Relaxed structures: TaNb5W4Mo2

In TaNb5W4Mo2, every Mo atom was replaced by Al or Co. Each began in the structure of TaNb5W4Mo2, and the atoms and the lattice relaxed within its symmetry.

TaNb5W4Al2 (I4mm), relaxed in PBEsol (VASP):
{"group": "I4mm", "cell": {"a": 4.634, "c": 18.446}, "sites": [["Al", "4b", 0, 0.5, 0.2499], ["Nb", "2a", 0, 0, 0.1666], ["Nb", "2a", 0, 0, 0.3332], ["Nb", "2a", 0, 0, 0.5002], ["Nb", "2a", 0, 0, 0.6672], ["Nb", "2a", 0, 0, 0.9998], ["Ta", "2a", 0, 0, 0.8333], ["W", "4b", 0, 0.5, 0.0869], ["W", "4b", 0, 0.5, 0.413]]}

TaNb5W4Co2 (I4mm), relaxed in PBEsol (VASP):
{"group": "I4mm", "cell": {"a": 4.492, "c": 18.626}, "sites": [["Co", "4b", 0, 0.5, 0.2501], ["Nb", "2a", 0, 0, 0.1713], ["Nb", "2a", 0, 0, 0.3288], ["Nb", "2a", 0, 0, 0.5001], ["Nb", "2a", 0, 0, 0.6712], ["Nb", "2a", 0, 0, 0.9999], ["Ta", "2a", 0, 0, 0.8282], ["W", "4b", 0, 0.5, 0.0873], ["W", "4b", 0, 0.5, 0.4128]]}

TaNb5W4Co2 (I4mm), held on the lattice of TaNb5W4Mo2, spin-polarized, relaxed in r2SCAN (VASP):
{"group": "I4mm", "cell": {"a": 4.557, "c": 19.382}, "sites": [["Co", "4b", 0, 0.5, 0.2503], ["Nb", "2a", 0, 0, 0.1696], ["Nb", "2a", 0, 0, 0.3303], ["Nb", "2a", 0, 0, 0.5001], ["Nb", "2a", 0, 0, 0.6698], ["Nb", "2a", 0, 0, 0.9998], ["Ta", "2a", 0, 0, 0.8298], ["W", "4b", 0, 0.5, 0.0859], ["W", "4b", 0, 0.5, 0.414]]}

TaNb5W4Co2 (I4mm), held on the lattice of TaNb5W4Mo2, spin-polarized, relaxed in PBEsol (VASP):
{"group": "I4mm", "cell": {"a": 4.524, "c": 19.243}, "sites": [["Co", "4b", 0, 0.5, 0.2504], ["Nb", "2a", 0, 0, 0.17], ["Nb", "2a", 0, 0, 0.33], ["Nb", "2a", 0, 0, 0.5001], ["Nb", "2a", 0, 0, 0.6701], ["Nb", "2a", 0, 0, 0.9998], ["Ta", "2a", 0, 0, 0.8293], ["W", "4b", 0, 0.5, 0.0864], ["W", "4b", 0, 0.5, 0.4136]]}
